Relaxed structures: YCu

In YCu, a fraction x of the Cu atoms was replaced by Au. Every composition used one cell of 6 atoms with 3 of these sites, and the atoms and the lattice relaxed.

YCu (R-3m), relaxed in PBEsol (VASP):
{"group": "R-3m", "cell": {"a": 4.844, "c": 5.93}, "sites": [["Cu", "3b", 0, 0, 0.5], ["Y", "3a", 0, 0, 0]]}

YCu (started in R-3m), relaxed in PBE (ABINIT):
{"group": "Pm-3m", "cell": {"a": 3.481}, "sites": [["Cu", "1b", 0.5, 0.5, 0.5], ["Y", "1a", 0, 0, 0]]}

Y3Cu2Au (P-3m1), relaxed in PBE (ABINIT):
{"group": "P-3m1", "cell": {"a": 4.98, "c": 6.139}, "sites": [["Au", "1b", 0, 0, 0.5], ["Cu", "2d", "1/3", "2/3", 0.1518], ["Y", "1a", 0, 0, 0], ["Y", "2d", "1/3", "2/3", 0.6713]]}

Y3CuAu2 (P-3m1), relaxed in PBE (ABINIT):
{"group": "P-3m1", "cell": {"a": 5.038, "c": 6.21}, "sites": [["Au", "2d", "1/3", "2/3", 0.183], ["Cu", "1b", 0, 0, 0.5], ["Y", "1a", 0, 0, 0], ["Y", "2d", "1/3", "2/3", 0.6664]]}
